Orthorhombic Ga2AlSb2As from first principles

Ga2AlSb2As was derived from Ga2AlP3 (I-4m2; itself made from GaP by substitution) by replacing 33.3% of the P by As in an ordered pattern, then replacing P by Sb.

How was it computed?
The geometry is from r2SCAN (our DFT code, 500 eV cutoff) under symmetry constraints. Single-point runs followed with the hybrid HSE06@PBE (GPAW). Values from PBEsol (our DFT code) follow a separate relaxation.

Computing times, on virtual CPUs of a shared Intel Xeon (Granite Rapids) server
Method | k-points | One run
r2SCAN (our DFT code) | 5×5×5 | 2.1 min on 4 CPUs
PBEsol (our DFT code) | 5×5×5 | 2.5 min on 2 CPUs
SCAN (VASP) | 5×5×5 | not given
HSE06@PBE (GPAW) | 3×3×3 | not given
One run is the wall time to compute the 12-atom cell from scratch, at fixed geometry with those k-points, plus any analysis of its bands, orbitals and charges, which differs between methods.

Spin-orbit coupling is left out of the properties listed below, though the crystal holds Sb.

Where are the atoms?
data_Ga2AlSb2As
_symmetry_space_group_name_H-M 'C2221'
_symmetry_Int_Tables_number 20
_cell_length_a 5.996
_cell_length_b 17.901
_cell_length_c 5.99
_cell_angle_alpha 90
_cell_angle_beta 90
_cell_angle_gamma 90
loop_
_atom_site_label
_atom_site_fract_x
_atom_site_fract_y
_atom_site_fract_z
Al1 0.771 0 0
Sb1 0 0.2477 0.25
As1 0 0.0801 0.75
Sb2 0 0.5828 0.25
Ga1 0.2602 0.337 0.4814

What is known of its stability?
At 0 K, r2SCAN finds no imaginary vibration at the zone centre.

What does the calculation predict?
Property | r2SCAN | HSE06@PBE | PBEsol
Band gap (eV) | 0.79 | 1.01 | 0.36
Formation energy (eV/atom) | −0.322 | n/a | −0.189
Volume per atom (Å³) | 26.79 | n/a | 26.57
Bulk modulus (GPa) | n/a | n/a | 58

In r2SCAN the gap is direct; the valence edge is mainly Sb p and As p. Local-orbital rev-vdW-DF2 in the program CP2K disagrees on the band gap, giving 0.10 eV.